Relaxed structures: TaNbCN

A uniaxial stress strained TaNbCN along [0001]. Positive strain is tensile. Indices refer to the conventional cell of the ordered crystal (P3m1). The atoms and the rest of the lattice relaxed, so that the only stress is the imposed one.

TaNbCN (P3m1), -1.5% uniaxial strain along [0001], relaxed in PBEsol (VASP):
{"group": "P3m1", "cell": {"a": 3.257, "c": 5.788}, "sites": [["C", "1b", "1/3", "2/3", 0.1342], ["N", "1c", "2/3", "1/3", 0.6316], ["Nb", "1c", "2/3", "1/3", 0.9815], ["Ta", "1b", "1/3", "2/3", 0.4827]]}

TaNbCN (P3m1), -0.75% uniaxial strain along [0001], relaxed in PBEsol (VASP):
{"group": "P3m1", "cell": {"a": 3.244, "c": 5.832}, "sites": [["C", "1b", "1/3", "2/3", 0.1349], ["N", "1c", "2/3", "1/3", 0.6331], ["Nb", "1c", "2/3", "1/3", 0.9807], ["Ta", "1b", "1/3", "2/3", 0.4812]]}

TaNbCN (P3m1), +0.75% uniaxial strain along [0001], relaxed in PBEsol (VASP):
{"group": "P3m1", "cell": {"a": 3.222, "c": 5.921}, "sites": [["C", "1b", "1/3", "2/3", 0.1362], ["N", "1c", "2/3", "1/3", 0.6354], ["Nb", "1c", "2/3", "1/3", 0.9793], ["Ta", "1b", "1/3", "2/3", 0.4792]]}

TaNbCN (P3m1), +1.5% uniaxial strain along [0001], relaxed in PBEsol (VASP):
{"group": "P3m1", "cell": {"a": 3.212, "c": 5.965}, "sites": [["C", "1b", "1/3", "2/3", 0.1367], ["N", "1c", "2/3", "1/3", 0.6363], ["Nb", "1c", "2/3", "1/3", 0.9787], ["Ta", "1b", "1/3", "2/3", 0.4784]]}

TaNbCN (P3m1), +1.5% uniaxial strain along [0001], other dimensions held, relaxed in PBEsol (VASP):
{"group": "P3m1", "cell": {"a": 3.232, "c": 5.965}, "sites": [["C", "1b", "1/3", "2/3", 0.1365], ["N", "1c", "2/3", "1/3", 0.6354], ["Nb", "1c", "2/3", "1/3", 0.9792], ["Ta", "1b", "1/3", "2/3", 0.4789]]}
